Crystal record: K2TiMoO6 (P4/mmm)

This crystal was built from K2ZrMoO6 (P4/mmm; itself made from KTaO3 by substitution) by replacing Zr by Ti.

How was it computed?
VASP relaxed the cell in r2SCAN, with PBE PAW potentials (O, K_sv, Ti_sv, Mo_sv), a 520 eV cutoff, Gaussian smearing of 0.1 eV. A copy was also relaxed with the machine-learned potential PET-OMat-S.

Computing times, on virtual CPUs of a shared server
Method | k-points | One run
r2SCAN (VASP) | 9×9×4 | 4.8 min on 1 CPU
revTPSS (VASP) | 9×9×4 | 6.7 min on 1 CPU
PET-OMat-S | n/a | under 1 s on 1 CPU
One run is the wall time to compute the 10-atom cell from scratch, at fixed geometry with those k-points, plus any analysis of its bands, orbitals and charges, which differs between methods.

A machine-learned potential finds that this structure, once disturbed, distorts and gains at least 29 meV per atom. The density of states is a broadened average over interpolated bands, and can be 20% or more from the value at the Fermi level itself.

Where are the atoms?
The crystal is tetragonal (P4/mmm). Its primitive cell in POSCAR format:
K2TiMoO6
1.0
3.9066 0 0
0 3.9066 0
0 0 7.9113
O K Ti Mo
6 2 1 1
Direct
0.5 0 0
0 0.5 0
0 0 0.2364
0.5 0 0.5
0 0.5 0.5
0 0 0.7636
0.5 0.5 0.2602
0.5 0.5 0.7398
0 0 0.5
0 0 0

What does the calculation predict?
Property | r2SCAN | PET-OMat-S
Formation energy (eV/atom) | −2.516 | n/a
Volume per atom (Å³) | 12.07 | 12.41
Bulk modulus (GPa) | n/a | 149
Density of states at E_F (states/eV per atom) | 0.09 | n/a

It has no band gap in r2SCAN, and the states at the Fermi level are mainly O p and Mo d.

What is known of its stability?
At 0 K, PET-OMat-S finds it unstable, with imaginary vibration at the zone centre (down to 321i cm⁻¹).